Relaxed structures: NbVN2

The amount of Zr in NbVN2 was varied, by putting it in place of one Nb atom in cells of 36 and 16 atoms. In each cell the atoms and the lattice relaxed.

Zr substituting for Nb in NbVN2 (P-6m2), 11.1% Zr, relaxed in PBE (VASP):
{"group": "R3m", "cell": {"a": 8.626, "c": 16.621}, "sites": [["N", "9b", 0.2203, 0.4407, 0.6457], ["N", "9b", 0.2204, 0.4408, 0.4656], ["N", "9b", 0.2218, 0.1109, 0.4671], ["N", "9b", 0.222, 0.111, 0.3103], ["N", "9b", 0.2221, 0.111, 0.6436], ["N", "9b", 0.2222, 0.4444, 0.8011], ["Nb", "3a", 0, 0, 0.2223], ["Nb", "3a", 0, 0, 0.5554], ["Nb", "18c", 0.0015, 0.3335, 0.2222], ["V", "3a", 0, 0, 0.0563], ["V", "3a", 0, 0, 0.3888], ["V", "3a", 0, 0, 0.7216], ["V", "18c", 0.0008, 0.3334, 0.3889], ["Zr", "3a", 0, 0, 0.889]]}

Zr substituting for Nb in NbVN2 (P-6m2), 25% Zr, relaxed in PBE (VASP):
{"group": "P-6m2", "cell": {"a": 5.773, "c": 5.553}, "sites": [["N", "2i", "2/3", "1/3", 0.263], ["N", "6n", 0.1691, 0.3381, 0.2694], ["Nb", "3j", 0.5003, 0.0005, 0], ["V", "1b", 0, 0, 0.5], ["V", "3k", 0.004, 0.502, 0.5], ["Zr", "1a", 0, 0, 0]]}
